Relaxed structures: SnGe2Te3

Hydrostatic pressure was applied to SnGe2Te3. The atoms and the lattice relaxed at each pressure.

SnGe2Te3 (P4/mmm), unstable to distortion according to a learned potential, relaxed in PBE (CP2K):
{"group": "P4/mmm", "cell": {"a": 4.369, "c": 18.507}, "sites": [["Ge", "1b", 0, 0, 0.5], ["Ge", "1c", 0.5, 0.5, 0], ["Ge", "2g", 0, 0, 0.1622], ["Sn", "2h", 0.5, 0.5, 0.3311], ["Te", "1a", 0, 0, 0], ["Te", "1d", 0.5, 0.5, 0.5], ["Te", "2g", 0, 0, 0.3327], ["Te", "2h", 0.5, 0.5, 0.1607]]}

SnGe2Te3 (P4/mmm), at 2 GPa, relaxed in r2SCAN (VASP):
{"group": "P4/mmm", "cell": {"a": 4.278, "c": 18.104}, "sites": [["Ge", "1b", 0, 0, 0.5], ["Ge", "1c", 0.5, 0.5, 0], ["Ge", "2g", 0, 0, 0.1625], ["Sn", "2h", 0.5, 0.5, 0.3308], ["Te", "1a", 0, 0, 0], ["Te", "1d", 0.5, 0.5, 0.5], ["Te", "2g", 0, 0, 0.3328], ["Te", "2h", 0.5, 0.5, 0.1605]]}

SnGe2Te3 (P4/mmm), at 2 GPa, relaxed in PBEsol (VASP):
{"group": "P4/mmm", "cell": {"a": 4.232, "c": 17.915}, "sites": [["Ge", "1b", 0, 0, 0.5], ["Ge", "1c", 0.5, 0.5, 0], ["Ge", "2g", 0, 0, 0.1632], ["Sn", "2h", 0.5, 0.5, 0.3306], ["Te", "1a", 0, 0, 0], ["Te", "1d", 0.5, 0.5, 0.5], ["Te", "2g", 0, 0, 0.3327], ["Te", "2h", 0.5, 0.5, 0.1604]]}

SnGe2Te3 (P4/mmm), at 2 GPa, relaxed in PBE (CP2K):
{"group": "P4/mmm", "cell": {"a": 4.313, "c": 18.265}, "sites": [["Ge", "1b", 0, 0, 0.5], ["Ge", "1c", 0.5, 0.5, 0], ["Ge", "2g", 0, 0, 0.1627], ["Sn", "2h", 0.5, 0.5, 0.3309], ["Te", "1a", 0, 0, 0], ["Te", "1d", 0.5, 0.5, 0.5], ["Te", "2g", 0, 0, 0.3326], ["Te", "2h", 0.5, 0.5, 0.1609]]}

SnGe2Te3 (P4/mmm), at 4 GPa, relaxed in r2SCAN (VASP):
{"group": "P4/mmm", "cell": {"a": 4.23, "c": 17.911}, "sites": [["Ge", "1b", 0, 0, 0.5], ["Ge", "1c", 0.5, 0.5, 0], ["Ge", "2g", 0, 0, 0.1629], ["Sn", "2h", 0.5, 0.5, 0.3306], ["Te", "1a", 0, 0, 0], ["Te", "1d", 0.5, 0.5, 0.5], ["Te", "2g", 0, 0, 0.3326], ["Te", "2h", 0.5, 0.5, 0.1607]]}

SnGe2Te3 (P4/mmm), at 4 GPa, relaxed in PBEsol (VASP):
{"group": "P4/mmm", "cell": {"a": 4.186, "c": 17.735}, "sites": [["Ge", "1b", 0, 0, 0.5], ["Ge", "1c", 0.5, 0.5, 0], ["Ge", "2g", 0, 0, 0.1636], ["Sn", "2h", 0.5, 0.5, 0.3304], ["Te", "1a", 0, 0, 0], ["Te", "1d", 0.5, 0.5, 0.5], ["Te", "2g", 0, 0, 0.3326], ["Te", "2h", 0.5, 0.5, 0.1606]]}

SnGe2Te3 (P4/mmm), at 4 GPa, relaxed in PBE (CP2K):
{"group": "P4/mmm", "cell": {"a": 4.263, "c": 18.063}, "sites": [["Ge", "1b", 0, 0, 0.5], ["Ge", "1c", 0.5, 0.5, 0], ["Ge", "2g", 0, 0, 0.1632], ["Sn", "2h", 0.5, 0.5, 0.3306], ["Te", "1a", 0, 0, 0], ["Te", "1d", 0.5, 0.5, 0.5], ["Te", "2g", 0, 0, 0.3324], ["Te", "2h", 0.5, 0.5, 0.161]]}

SnGe2Te3 (P4/mmm), at 6 GPa, relaxed in r2SCAN (VASP):
{"group": "P4/mmm", "cell": {"a": 4.188, "c": 17.733}, "sites": [["Ge", "1b", 0, 0, 0.5], ["Ge", "1c", 0.5, 0.5, 0], ["Ge", "2g", 0, 0, 0.163], ["Sn", "2h", 0.5, 0.5, 0.3303], ["Te", "1a", 0, 0, 0], ["Te", "1d", 0.5, 0.5, 0.5], ["Te", "2g", 0, 0, 0.3325], ["Te", "2h", 0.5, 0.5, 0.1608]]}

SnGe2Te3 (P4/mmm), at 6 GPa, relaxed in PBEsol (VASP):
{"group": "P4/mmm", "cell": {"a": 4.148, "c": 17.564}, "sites": [["Ge", "1b", 0, 0, 0.5], ["Ge", "1c", 0.5, 0.5, 0], ["Ge", "2g", 0, 0, 0.1637], ["Sn", "2h", 0.5, 0.5, 0.3303], ["Te", "1a", 0, 0, 0], ["Te", "1d", 0.5, 0.5, 0.5], ["Te", "2g", 0, 0, 0.3325], ["Te", "2h", 0.5, 0.5, 0.1607]]}

SnGe2Te3 (P4/mmm), at 6 GPa, relaxed in PBE (CP2K):
{"group": "P4/mmm", "cell": {"a": 4.22, "c": 17.876}, "sites": [["Ge", "1b", 0, 0, 0.5], ["Ge", "1c", 0.5, 0.5, 0], ["Ge", "2g", 0, 0, 0.1634], ["Sn", "2h", 0.5, 0.5, 0.3305], ["Te", "1a", 0, 0, 0], ["Te", "1d", 0.5, 0.5, 0.5], ["Te", "2g", 0, 0, 0.3323], ["Te", "2h", 0.5, 0.5, 0.1612]]}

SnGe2Te3 (P4/mmm), at 8 GPa, relaxed in r2SCAN (VASP):
{"group": "P4/mmm", "cell": {"a": 4.149, "c": 17.579}, "sites": [["Ge", "1b", 0, 0, 0.5], ["Ge", "1c", 0.5, 0.5, 0], ["Ge", "2g", 0, 0, 0.1632], ["Sn", "2h", 0.5, 0.5, 0.3303], ["Te", "1a", 0, 0, 0], ["Te", "1d", 0.5, 0.5, 0.5], ["Te", "2g", 0, 0, 0.3328], ["Te", "2h", 0.5, 0.5, 0.161]]}

SnGe2Te3 (P4/mmm), at 8 GPa, relaxed in PBEsol (VASP):
{"group": "P4/mmm", "cell": {"a": 4.109, "c": 17.428}, "sites": [["Ge", "1b", 0, 0, 0.5], ["Ge", "1c", 0.5, 0.5, 0], ["Ge", "2g", 0, 0, 0.1637], ["Sn", "2h", 0.5, 0.5, 0.3301], ["Te", "1a", 0, 0, 0], ["Te", "1d", 0.5, 0.5, 0.5], ["Te", "2g", 0, 0, 0.3329], ["Te", "2h", 0.5, 0.5, 0.1609]]}

SnGe2Te3 (P4/mmm), at 8 GPa, relaxed in PBE (CP2K):
{"group": "P4/mmm", "cell": {"a": 4.181, "c": 17.719}, "sites": [["Ge", "1b", 0, 0, 0.5], ["Ge", "1c", 0.5, 0.5, 0], ["Ge", "2g", 0, 0, 0.1635], ["Sn", "2h", 0.5, 0.5, 0.3304], ["Te", "1a", 0, 0, 0], ["Te", "1d", 0.5, 0.5, 0.5], ["Te", "2g", 0, 0, 0.3325], ["Te", "2h", 0.5, 0.5, 0.1613]]}
